Relaxed structures: ZrVN2

In ZrVN2 at 6 GPa, every V atom was replaced by Cr or Ta. Each began in the structure of ZrVN2, and the atoms and the lattice relaxed at 6 GPa within its symmetry.

ZrVN2 (R-3m), at 6 GPa, relaxed in PBEsol (VASP):
{"group": "R-3m", "cell": {"a": 3.068, "c": 14.602}, "sites": [["N", "6c", 0, 0, 0.2572], ["V", "3a", 0, 0, 0], ["Zr", "3b", 0, 0, 0.5]]}

ZrVN2 (R-3m), at 6 GPa, relaxed in BLYP (SIESTA):
{"group": "R-3m", "cell": {"a": 3.144, "c": 14.911}, "sites": [["N", "6c", 0, 0, 0.2558], ["V", "3a", 0, 0, 0], ["Zr", "3b", 0, 0, 0.5]]}

ZrCrN2 (R-3m), at 6 GPa, spin-polarized, relaxed in PBEsol (VASP):
{"group": "R-3m", "cell": {"a": 3.12, "c": 14.003}, "sites": [["Cr", "3a", 0, 0, 0], ["N", "6c", 0, 0, 0.2585], ["Zr", "3b", 0, 0, 0.5]]}

ZrCrN2 (R-3m), at 6 GPa, spin-polarized, relaxed in BLYP (SIESTA):
{"group": "R-3m", "cell": {"a": 3.185, "c": 14.486}, "sites": [["Cr", "3a", 0, 0, 0], ["N", "6c", 0, 0, 0.2567], ["Zr", "3b", 0, 0, 0.5]]}

ZrTaN2 (R-3m), at 6 GPa, relaxed in PBEsol (VASP):
{"group": "R-3m", "cell": {"a": 3.134, "c": 15.349}, "sites": [["N", "6c", 0, 0, 0.2541], ["Ta", "3a", 0, 0, 0], ["Zr", "3b", 0, 0, 0.5]]}

ZrTaN2 (R-3m), at 6 GPa, relaxed in BLYP (SIESTA):
{"group": "R-3m", "cell": {"a": 3.2, "c": 15.661}, "sites": [["N", "6c", 0, 0, 0.2544], ["Ta", "3a", 0, 0, 0], ["Zr", "3b", 0, 0, 0.5]]}
